Relaxed structures: BaIr2BAs

In BaIr2BAs, every Ir atom was replaced by Pt or Au. Each began in the structure of BaIr2BAs, and the atoms and the lattice relaxed within its symmetry.

BaIr2BAs (I4mm), relaxed in optB86b-vdW (VASP):
{"group": "I4mm", "cell": {"a": 4.006, "c": 11.934}, "sites": [["As", "2a", 0, 0, 0.6421], ["B", "2a", 0, 0, 0.3283], ["Ba", "2a", 0, 0, 0.0008], ["Ir", "4b", 0, 0.5, 0.2639]]}

BaIr2BAs (I4mm), relaxed in r2SCAN+D3(BJ) (our DFT code):
{"group": "I4mm", "cell": {"a": 3.981, "c": 12.027}, "sites": [["As", "2a", 0, 0, 0.6451], ["B", "2a", 0, 0, 0.3265], ["Ba", "2a", 0, 0, 0.0013], ["Ir", "4b", 0, 0.5, 0.2631]]}

BaIr2BAs (I4mm), relaxed in HSEsol (our DFT code):
{"group": "I4mm", "cell": {"a": 3.954, "c": 11.967}, "sites": [["As", "2a", 0, 0, 0.6459], ["B", "2a", 0, 0, 0.3257], ["Ba", "2a", 0, 0, 0.0017], ["Ir", "4b", 0, 0.5, 0.2629]]}

BaPt2BAs (I4mm), relaxed in PBEsol (our DFT code):
{"group": "I4mm", "cell": {"a": 4.023, "c": 12.038}, "sites": [["As", "2a", 0, 0, 0.6329], ["B", "2a", 0, 0, 0.3272], ["Ba", "2a", 0, 0, 0.0029], ["Pt", "4b", 0, 0.5, 0.268]]}

BaPt2BAs (I4mm), relaxed in optB86b-vdW (VASP):
{"group": "I4mm", "cell": {"a": 4.067, "c": 12.005}, "sites": [["As", "2a", 0, 0, 0.6311], ["B", "2a", 0, 0, 0.327], ["Ba", "2a", 0, 0, 0.003], ["Pt", "4b", 0, 0.5, 0.2689]]}

BaPt2BAs (I4mm), relaxed in r2SCAN+D3(BJ) (our DFT code):
{"group": "I4mm", "cell": {"a": 4.042, "c": 12.113}, "sites": [["As", "2a", 0, 0, 0.6339], ["B", "2a", 0, 0, 0.3249], ["Ba", "2a", 0, 0, 0.0036], ["Pt", "4b", 0, 0.5, 0.2683]]}

BaPt2BAs (I4mm), relaxed in r2SCAN-L (VASP):
{"group": "I4mm", "cell": {"a": 4.097, "c": 12.129}, "sites": [["As", "2a", 0, 0, 0.6326], ["B", "2a", 0, 0, 0.3229], ["Ba", "2a", 0, 0, 0.005], ["Pt", "4b", 0, 0.5, 0.2692]]}

BaPt2BAs (I4mm), relaxed in HSE06 (our DFT code):
{"group": "I4mm", "cell": {"a": 4.057, "c": 12.18}, "sites": [["As", "2a", 0, 0, 0.6347], ["B", "2a", 0, 0, 0.3204], ["Ba", "2a", 0, 0, 0.0069], ["Pt", "4b", 0, 0.5, 0.2685]]}

BaPt2BAs (I4mm), relaxed in HSEsol (our DFT code):
{"group": "I4mm", "cell": {"a": 4.014, "c": 12.063}, "sites": [["As", "2a", 0, 0, 0.6333], ["B", "2a", 0, 0, 0.3233], ["Ba", "2a", 0, 0, 0.0058], ["Pt", "4b", 0, 0.5, 0.2683]]}

BaAu2BAs (I4mm), unstable to distortion according to a learned potential, relaxed in PBEsol (our DFT code):
{"group": "I4mm", "cell": {"a": 4.203, "c": 12.965}, "sites": [["As", "2a", 0, 0, 0.4915], ["Au", "4b", 0, 0.5, 0.2933], ["B", "2a", 0, 0, 0.341], ["Ba", "2a", 0, 0, 0.0798]]}

BaAu2BAs (I4mm), unstable to distortion according to a learned potential, relaxed in optB86b-vdW (VASP):
{"group": "I4mm", "cell": {"a": 4.271, "c": 12.777}, "sites": [["As", "2a", 0, 0, 0.4948], ["Au", "4b", 0, 0.5, 0.2931], ["B", "2a", 0, 0, 0.341], ["Ba", "2a", 0, 0, 0.077]]}

BaAu2BAs (I4mm), unstable to distortion according to a learned potential, relaxed in r2SCAN+D3(BJ) (our DFT code):
{"group": "I4mm", "cell": {"a": 4.225, "c": 13.046}, "sites": [["As", "2a", 0, 0, 0.4913], ["Au", "4b", 0, 0.5, 0.293], ["B", "2a", 0, 0, 0.3423], ["Ba", "2a", 0, 0, 0.0793]]}

BaAu2BAs (I4mm), unstable to distortion according to a learned potential, relaxed in r2SCAN-L (VASP):
{"group": "I4mm", "cell": {"a": 4.293, "c": 13.018}, "sites": [["As", "2a", 0, 0, 0.4924], ["Au", "4b", 0, 0.5, 0.2934], ["B", "2a", 0, 0, 0.3422], ["Ba", "2a", 0, 0, 0.0776]]}

BaAu2BAs (I4mm), unstable to distortion according to a learned potential, relaxed in HSE06 (our DFT code):
{"group": "I4mm", "cell": {"a": 4.266, "c": 13.178}, "sites": [["As", "2a", 0, 0, 0.4884], ["Au", "4b", 0, 0.5, 0.2947], ["B", "2a", 0, 0, 0.3412], ["Ba", "2a", 0, 0, 0.08]]}

BaAu2BAs (I4mm), unstable to distortion according to a learned potential, relaxed in HSEsol (our DFT code):
{"group": "I4mm", "cell": {"a": 4.213, "c": 13.028}, "sites": [["As", "2a", 0, 0, 0.4893], ["Au", "4b", 0, 0.5, 0.2941], ["B", "2a", 0, 0, 0.3411], ["Ba", "2a", 0, 0, 0.0806]]}

BaAu2BAs (I4mm), held on the lattice of BaIr2BAs, relaxed in r2SCAN (our DFT code):
{"group": "I4mm", "cell": {"a": 3.994, "c": 12.167}, "sites": [["As", "2a", 0, 0, 0.6126], ["Au", "4b", 0, 0.5, 0.2699], ["B", "2a", 0, 0, 0.3471], ["Ba", "2a", 0, 0, 0.9994]]}

BaAu2BAs (I4mm), held on the lattice of BaIr2BAs, relaxed in PBEsol (our DFT code):
{"group": "I4mm", "cell": {"a": 3.972, "c": 11.914}, "sites": [["As", "2a", 0, 0, 0.6095], ["Au", "4b", 0, 0.5, 0.2695], ["B", "2a", 0, 0, 0.3511], ["Ba", "2a", 0, 0, 0.9993]]}

BaAu2BAs (I4mm), held on the lattice of BaIr2BAs, relaxed in optB86b-vdW (VASP):
{"group": "I4mm", "cell": {"a": 4.006, "c": 11.934}, "sites": [["As", "2a", 0, 0, 0.6056], ["Au", "4b", 0, 0.5, 0.2702], ["B", "2a", 0, 0, 0.3543], ["Ba", "2a", 0, 0, 0.9986]]}

BaAu2BAs (I4mm), held on the lattice of BaIr2BAs, relaxed in r2SCAN+D3(BJ) (our DFT code):
{"group": "I4mm", "cell": {"a": 3.981, "c": 12.028}, "sites": [["As", "2a", 0, 0, 0.6108], ["Au", "4b", 0, 0.5, 0.2697], ["B", "2a", 0, 0, 0.3495], ["Ba", "2a", 0, 0, 0.9992]]}

BaAu2BAs (I4mm), held on the lattice of BaIr2BAs, relaxed in r2SCAN-L (VASP):
{"group": "I4mm", "cell": {"a": 4.019, "c": 12.103}, "sites": [["As", "2a", 0, 0, 0.6072], ["Au", "4b", 0, 0.5, 0.2707], ["B", "2a", 0, 0, 0.3512], ["Ba", "2a", 0, 0, 0.9991]]}

BaAu2BAs (I4mm), held on the lattice of BaIr2BAs, relaxed in HSE06 (our DFT code):
{"group": "I4mm", "cell": {"a": 3.98, "c": 12.119}, "sites": [["As", "2a", 0, 0, 0.6129], ["Au", "4b", 0, 0.5, 0.2693], ["B", "2a", 0, 0, 0.3474], ["Ba", "2a", 0, 0, 0.0002]]}

BaAu2BAs (I4mm), held on the lattice of BaIr2BAs, relaxed in HSEsol (our DFT code):
{"group": "I4mm", "cell": {"a": 3.954, "c": 11.967}, "sites": [["As", "2a", 0, 0, 0.609], ["Au", "4b", 0, 0.5, 0.2687], ["B", "2a", 0, 0, 0.3535], ["Ba", "2a", 0, 0, 0.9991]]}
